Trigonal Ru2Ir5Co5 from first principles

The starting structure is that of Co (P6_3/mmc), with 1/6 of the Co replaced by Ru and 5/12 of the Co replaced by Ir in one ordered arrangement.

The geometry is from PBEsol (our DFT code, 420 eV cutoff) under symmetry constraints. Values from the machine-learned potential PET-OMat-S follow a separate relaxation.

Computing times, on virtual CPUs of a shared Intel Xeon (Granite Rapids) server
Method | k-points | One run
PBEsol (our DFT code) | 15×15×2 | 94 s on 12 CPUs
PET-OMat-S | n/a | under 1 s on 1 CPU
One run is the wall time to compute the 12-atom cell from scratch, at fixed geometry with those k-points, plus any analysis of its bands, orbitals and charges, which differs between methods.

Bulk Ru2Ir5Co5 was computed with parallel spins. At its relaxed geometry under PBEsol, the lower of two antiparallel starts ends within 15 meV per magnetic atom, so the true order is left open. The k-mesh alone can make changes of about 3% in the density of states, so its trend here is hardly resolved.

data_Ru2Ir5Co5
_symmetry_space_group_name_H-M 'P3m1'
_symmetry_Int_Tables_number 156
_cell_length_a 2.657
_cell_length_b 2.657
_cell_length_c 24.717
_cell_angle_alpha 90
_cell_angle_beta 90
_cell_angle_gamma 120
loop_
_atom_site_label
_atom_site_fract_x
_atom_site_fract_y
_atom_site_fract_z
Co1 0.6667 0.3333 0.1297
Co2 0.6667 0.3333 0.2953
Co3 0.3333 0.6667 0.3714
Co4 0.3333 0.6667 0.5324
Co5 0.3333 0.6667 0.8788
Ru1 0.3333 0.6667 0.0496
Ru2 0.6667 0.3333 0.4522
Ir1 0.3333 0.6667 0.2123
Ir2 0.6667 0.3333 0.6148
Ir3 0.3333 0.6667 0.7054
Ir4 0.6667 0.3333 0.7962
Ir5 0.6667 0.3333 0.962

At 0 K, PET-OMat-S finds no imaginary vibration at the zone centre. In PBEsol it is unstable against its elements.

Property | PBEsol | PET-OMat-S
Formation energy (eV/atom) | 0.086 | 0.075
Spin moment per atom (μB) | 0.59 | n/a
Volume per atom (Å³) | 12.59 | 13.07
Bulk modulus (GPa) | n/a | 241

It has no band gap in PBEsol, and the states at the Fermi level are mainly Co d and Ir d. In VASP, PBEsol converged to another spin state.